Relaxed structures: PdMg

The crystal structure of PdMg was changed from CsCl type to Cmmm or CuPt type. The composition was held, and the atoms and the lattice relaxed within each structure's symmetry.

PdMg (R-3m), relaxed in PBEsol (VASP):
{"group": "R-3m", "cell": {"a": 2.989, "c": 12.455}, "sites": [["Mg", "3a", 0, 0, 0], ["Pd", "3b", 0, 0, 0.5]]}
